Hexagonal Zn2C from first principles

This crystal was built from Al2C (P63/mmc) by replacing Al by Zn.

We optimised the atoms and lattice with plane-wave r2SCAN in our DFT code, keeping the symmetry. For comparison we relaxed it with PBEsol (our DFT code).

Computing times, on virtual CPUs of a shared AMD EPYC server
Method | k-points | One run
r2SCAN (our DFT code) | 14×14×4 | 31 s on 1 CPU
r2SCAN (VASP) | 14×14×4 | not given
PBEsol (our DFT code) | 14×14×4 | 16 s on 1 CPU
LAK (VASP) | 14×14×4 | not given
mBEEF (VASP) | 14×14×4 | not given
HSE06 (our DFT code) | 11×11×3 | 45 s on 2 CPUs
HSE12+SOC (our DFT code) | 11×11×3 | 1.9 min on 8 CPUs
One run is the wall time to compute the 6-atom cell from scratch, at fixed geometry with those k-points, plus any analysis of its bands, orbitals and charges, which differs between methods.

A machine-learned potential finds that this structure, once disturbed, distorts and gains at least 254 meV per atom. The formation energy's elemental references include diamond-cubic C. The plasma energy is the unscreened one, from the bands' slopes on the Fermi surface, which was sampled on a fine grid of its own, and not on the k-mesh. It is not the plasmon's energy, which is shifted by transitions between bands. Among metals that have been measured, Drude fits to optical data mostly come within 10% of such values for simple and noble metals. They are up to about 40% lower for transition metals and their compounds, and lower still for strongly correlated ones. The mean over directions is a root mean square. The product ρλ of resistivity and mean free path follows from the Fermi surface alone, which was sampled on a fine grid of its own, and not on the k-mesh. It assumes one mean free path λ for all electrons, and gives neither ρ nor λ by itself. The smaller it is, the less resistivity a thin film's or wire's surfaces add. As a guide to real films it is rough: among metals that have been measured, fits to resistivity against thickness match it for some, and are larger for most, at times tenfold. The mean over directions is a harmonic one.

Property | Method and value
Formation energy (eV/atom) | r2SCAN gives 0.896, PBEsol gives 0.963
Volume per atom (Å³) | r2SCAN gives 13.93, PBEsol gives 13.68
Drude plasma energy (mean over directions), in eV | PBEsol gives 5.93
Resistivity times mean free path, ρλ (mean over directions), in 10⁻¹⁶ Ω m² | PBEsol gives 10.4

It has no band gap in r2SCAN. It has none in HSE06 or HSE12+SOC either.

At 0 K, PBEsol finds almost no stiffness against one strain. In r2SCAN it is unstable against its elements.

The crystal is hexagonal (P63/mmc). Its primitive cell in POSCAR format:
Zn2C
1.0
3.3743 0 0
-1.6871 2.9222 0
0 0 8.4781
C Zn
2 4
Direct
0 0 0
0 0 0.5
0.3333 0.6667 0.0996
0.6667 0.3333 0.9004
0.6667 0.3333 0.5996
0.3333 0.6667 0.4004